LiNa3O2 (R-3m)

This crystal was modelled from AgCu3O2 (R-3m; itself made from Cu2O by substitution) by replacing Ag by Li, then replacing Cu by Na.

Structure relaxed by PBEsol in the program VASP. Also run on that structure: the hybrid HSE06 (VASP). Relaxed separately: the machine-learned potential SevenNet-l3i5.

Computing times, on virtual CPUs of a shared server
Method | k-points | One run
PBEsol (VASP) | 8×8×8 | 79 s on 1 CPU
HSE06 (VASP) | 5×5×5 | 3.7 min on 6 CPUs
SevenNet-l3i5 | n/a | under 1 s on 1 CPU
One run is the wall time to compute the 6-atom cell from scratch, at fixed geometry with those k-points, plus any analysis of its bands, orbitals and charges, which differs between methods.

A machine-learned potential finds that this structure, once disturbed, distorts and gains at least 190 meV per atom.

The crystal is trigonal (R-3m). Its primitive cell in extended XYZ format, in Å:
6
Lattice="3.4749 2.0063 2.6069 -3.4749 2.0063 2.6069 0 -4.0125 2.6069" pbc="T T T"
O 0 0 1.78
O 0 0 6.041
Na -1.737 -1.003 2.607
Na 1.737 -1.003 2.607
Na 0 2.006 2.607
Li 0 0 0

Method | Band gap (eV) | Formation energy (eV/atom) | Volume per atom (Å³) | Highest TO phonon at Γ (cm⁻¹)
PBEsol | 1.04 | −1.142 | 18.17 | 778
HSE06 | 2.29 | n/a | n/a | n/a
SevenNet-l3i5 | n/a | −1.111 | 19.10 | 755

In PBEsol the gap is indirect; the valence edge is mainly O p; the conduction edge is mainly Na s.

At 0 K, PBEsol finds it unstable, with imaginary vibration at the zone centre (down to 82i cm⁻¹).